Crystal record: GaSeI (P21/m)

GaSeI was built from AlSCl (P21/m) by replacing Al by Ga, then replacing S by Se, then replacing Cl by I.

The geometry is from r2SCAN+D3(BJ) (our DFT code, 500 eV cutoff) under symmetry constraints. Values from the hybrid HSE06+D3 (VASP) and rVV10 (our DFT code) follow a separate relaxation.

Computing times, on virtual CPUs of a shared AMD EPYC server
Method | k-points | One run
r2SCAN+D3(BJ) (our DFT code) | 5×7×4 | 67 s on 1 CPU
r2SCAN+D3(BJ) (GPAW) | 5×7×4 | not given
rVV10 (our DFT code) | 5×7×4 | 37 s on 1 CPU
SCAN (GPAW) | 5×7×4 | not given
HSE06+D3 (VASP) | 3×4×2 | not given
DD-RSH-CAM (VASP) | 3×4×2 | not given
One run is the wall time to compute the 6-atom cell from scratch, at fixed geometry with those k-points, plus any analysis of its bands, orbitals and charges, which differs between methods. One run of DD-RSH-CAM (VASP) leaves out the run for its permittivity. Semilocal runs correct the energies, forces and stresses of HSE06+D3 (VASP) for a coarse k-mesh, and a single run's time leaves them out.

The cell's proportions changed by 32% as it relaxed. Spin-orbit coupling is left out of the properties listed below, though the crystal holds I. The formation energy's elemental references include the I2 molecule. HSE06+D3 (VASP): In tests on layered crystals, this functional mostly had a layer's own lattice within 1%, but put the layers 2 to 3% too far apart. The HSE06+D3 k-mesh is coarse, which can put its gap about 0.1 eV off.

The crystal is monoclinic (P21/m). Its primitive cell in extended XYZ format, in Å:
6
Lattice="5.2256 0 0.0099 0 3.9455 0 -0.1893 0 9.4162" pbc="T T T"
Ga 0.109 2.959 1.293
Ga 4.927 0.986 8.133
Se 1.134 2.959 8.546
Se 3.902 0.986 0.88
I 1.401 2.959 3.412
I 3.635 0.986 6.014

Property | r2SCAN+D3(BJ) | HSE06+D3 | rVV10
Band gap (eV) | 1.08 | 1.75 | 0.48
Formation energy (eV/atom) | −0.741 | n/a | −0.662
Volume per atom (Å³) | 32.36 | 34.29 | 32.23
Bulk modulus (GPa) | n/a | n/a | 18
Harmonic-mean electron mass (m_e) | 0.388 | n/a | 0.369

In r2SCAN+D3(BJ) the gap is indirect; the valence edge is mainly I p; the conduction edge is mainly Ga s and Se p. PBEsol+D3(BJ) in the program GPAW disagrees on the volume per atom, giving 28.34 Å³. The hybrid DD-RSH-CAM in the program VASP disagrees on the band gap, giving 2.34 eV. BEEF-vdW in the program VASP has no result, as its relaxation didn't settle in 14 steps.

At 0 K, r2SCAN+D3(BJ) finds no imaginary vibration at the zone centre.